Relaxed structures: Nb3Ge

In Nb3Ge, one Nb atom in 24 was replaced by V, Mn or Ta. All runs used one cell of 32 atoms, in which the atoms and the lattice relaxed.

Nb3Ge (Pm-3n), relaxed in r2SCAN+rVV10:
{"group": "Pm-3n", "cell": {"a": 5.133}, "sites": [["Ge", "2a", 0, 0, 0], ["Nb", "6d", 0, 0.25, 0.5]]}

V substituting for Nb in Nb3Ge (Pm-3n), 1 in 24, relaxed in r2SCAN:
{"group": "I-4m2", "cell": {"a": 10.256, "c": 10.283}, "sites": [["Ge", "8i", 0, 0.2475, 0.876], ["Ge", "8i", 0, 0.2492, 0.3747], ["Nb", "2b", 0, 0, 0.5], ["Nb", "2c", 0, 0.5, 0.25], ["Nb", "2d", 0, 0.5, 0.75], ["Nb", "4e", 0, 0, 0.2442], ["Nb", "4f", 0, 0.5, 0], ["Nb", "16j", 0.1235, 0.25, 0.626], ["Nb", "16j", 0.1238, 0.2486, 0.1239], ["V", "2a", 0, 0, 0]]}

V substituting for Nb in Nb3Ge (Pm-3n), 1 in 24, relaxed in PBEsol:
{"group": "I-4m2", "cell": {"a": 10.189, "c": 10.169}, "sites": [["Ge", "8i", 0, 0.2508, 0.3752], ["Ge", "8i", 0, 0.2526, 0.8741], ["Nb", "2a", 0, 0, 0], ["Nb", "2b", 0, 0, 0.5], ["Nb", "2c", 0, 0.5, 0.25], ["Nb", "4e", 0, 0, 0.2498], ["Nb", "4f", 0, 0.5, 0.5058], ["Nb", "16j", 0.1246, 0.2513, 0.626], ["Nb", "16j", 0.1246, 0.25, 0.1241], ["V", "2d", 0, 0.5, 0.75]]}

V substituting for Nb in Nb3Ge (Pm-3n), 1 in 24, relaxed in r2SCAN+rVV10:
{"group": "I-4m2", "cell": {"a": 10.23, "c": 10.254}, "sites": [["Ge", "8i", 0, 0.2474, 0.876], ["Ge", "8i", 0, 0.2492, 0.3747], ["Nb", "2b", 0, 0, 0.5], ["Nb", "2c", 0, 0.5, 0.25], ["Nb", "2d", 0, 0.5, 0.75], ["Nb", "4e", 0, 0, 0.2442], ["Nb", "4f", 0, 0.5, 0], ["Nb", "16j", 0.1235, 0.25, 0.626], ["Nb", "16j", 0.1238, 0.2486, 0.1239], ["V", "2a", 0, 0, 0]]}

Mn substituting for Nb in Nb3Ge (Pm-3n), 1 in 24, spin-polarized, relaxed in r2SCAN:
{"group": "I-4m2", "cell": {"a": 10.266, "c": 10.274}, "sites": [["Ge", "8i", 0, 0.2503, 0.3747], ["Ge", "8i", 0, 0.2503, 0.8733], ["Mn", "2a", 0, 0, 0], ["Nb", "2b", 0, 0, 0.5], ["Nb", "2c", 0, 0.5, 0.25], ["Nb", "2d", 0, 0.5, 0.75], ["Nb", "4e", 0, 0, 0.2502], ["Nb", "4f", 0, 0.5, 0.5014], ["Nb", "16j", 0.1244, 0.2496, 0.1251], ["Nb", "16j", 0.1258, 0.2503, 0.6253]]}

Mn substituting for Nb in Nb3Ge (Pm-3n), 1 in 24, spin-polarized, relaxed in PBEsol:
{"group": "I-4m2", "cell": {"a": 10.173, "c": 10.146}, "sites": [["Ge", "8i", 0, 0.2515, 0.3754], ["Ge", "8i", 0, 0.2519, 0.8748], ["Mn", "2d", 0, 0.5, 0.75], ["Nb", "2a", 0, 0, 0], ["Nb", "2b", 0, 0, 0.5], ["Nb", "2c", 0, 0.5, 0.25], ["Nb", "4e", 0, 0, 0.2491], ["Nb", "4f", 0, 0.5, 0.5102], ["Nb", "16j", 0.1243, 0.251, 0.6269], ["Nb", "16j", 0.1253, 0.2509, 0.1236]]}

Mn substituting for Nb in Nb3Ge (Pm-3n), 1 in 24, spin-polarized, relaxed in r2SCAN+rVV10:
{"group": "I-4m2", "cell": {"a": 10.239, "c": 10.243}, "sites": [["Ge", "8i", 0, 0.2501, 0.8735], ["Ge", "8i", 0, 0.2503, 0.3747], ["Mn", "2a", 0, 0, 0], ["Nb", "2b", 0, 0, 0.5], ["Nb", "2c", 0, 0.5, 0.25], ["Nb", "2d", 0, 0.5, 0.75], ["Nb", "4e", 0, 0, 0.2497], ["Nb", "4f", 0, 0.5, 0.5014], ["Nb", "16j", 0.1244, 0.2494, 0.1248], ["Nb", "16j", 0.1258, 0.2503, 0.6254]]}

Ta substituting for Nb in Nb3Ge (Pm-3n), 1 in 24, relaxed in r2SCAN (doubtful: the cells may differ in a second way, such as a distortion that only some of them made, so their differences needn't come from the stated change):
{"group": "I-4m2", "cell": {"a": 10.271, "c": 10.341}, "sites": [["Ge", "8i", 0, 0.2493, 0.8748], ["Ge", "8i", 0, 0.2505, 0.3751], ["Nb", "2b", 0, 0, 0.5], ["Nb", "2c", 0, 0.5, 0.25], ["Nb", "2d", 0, 0.5, 0.75], ["Nb", "4e", 0, 0, 0.2528], ["Nb", "4f", 0, 0.5, 0.5005], ["Nb", "16j", 0.1232, 0.2491, 0.1248], ["Nb", "16j", 0.1239, 0.2504, 0.625], ["Ta", "2a", 0, 0, 0]]}

Ta substituting for Nb in Nb3Ge (Pm-3n), 1 in 24, relaxed in PBEsol:
{"group": "I-4m2", "cell": {"a": 10.199, "c": 10.237}, "sites": [["Ge", "8i", 0, 0.2495, 0.8746], ["Ge", "8i", 0, 0.2505, 0.3751], ["Nb", "2b", 0, 0, 0.5], ["Nb", "2c", 0, 0.5, 0.25], ["Nb", "2d", 0, 0.5, 0.75], ["Nb", "4e", 0, 0, 0.2529], ["Nb", "4f", 0, 0.5, 0.5004], ["Nb", "16j", 0.124, 0.2491, 0.1248], ["Nb", "16j", 0.1246, 0.2504, 0.6249], ["Ta", "2a", 0, 0, 0]]}

Ta substituting for Nb in Nb3Ge (Pm-3n), 1 in 24, relaxed in r2SCAN+rVV10 (doubtful: the cells may differ in a second way, such as a distortion that only some of them made, so their differences needn't come from the stated change):
{"group": "I-4m2", "cell": {"a": 10.234, "c": 10.328}, "sites": [["Ge", "8i", 0, 0.2493, 0.8748], ["Ge", "8i", 0, 0.2504, 0.3751], ["Nb", "2b", 0, 0, 0.5], ["Nb", "2c", 0, 0.5, 0.25], ["Nb", "2d", 0, 0.5, 0.75], ["Nb", "4e", 0, 0, 0.2525], ["Nb", "4f", 0, 0.5, 0.5003], ["Nb", "16j", 0.1226, 0.2491, 0.1248], ["Nb", "16j", 0.1232, 0.2503, 0.625], ["Ta", "2a", 0, 0, 0]]}

Ta substituting for Nb in Nb3Ge (Pm-3n), 1 in 24, relaxed in HSE06 (doubtful: the cells may differ in a second way, such as a distortion that only some of them made, so their differences needn't come from the stated change):
{"group": "I-4m2", "cell": {"a": 10.189, "c": 10.392}, "sites": [["Ge", "8i", 0, 0.2498, 0.8748], ["Ge", "8i", 0, 0.2503, 0.3752], ["Nb", "2b", 0, 0, 0.5], ["Nb", "2c", 0, 0.5, 0.25], ["Nb", "2d", 0, 0.5, 0.75], ["Nb", "4e", 0, 0, 0.2519], ["Nb", "4f", 0, 0.5, 0.5002], ["Nb", "16j", 0.1207, 0.2494, 0.125], ["Nb", "16j", 0.1209, 0.2502, 0.625], ["Ta", "2a", 0, 0, 0]]}
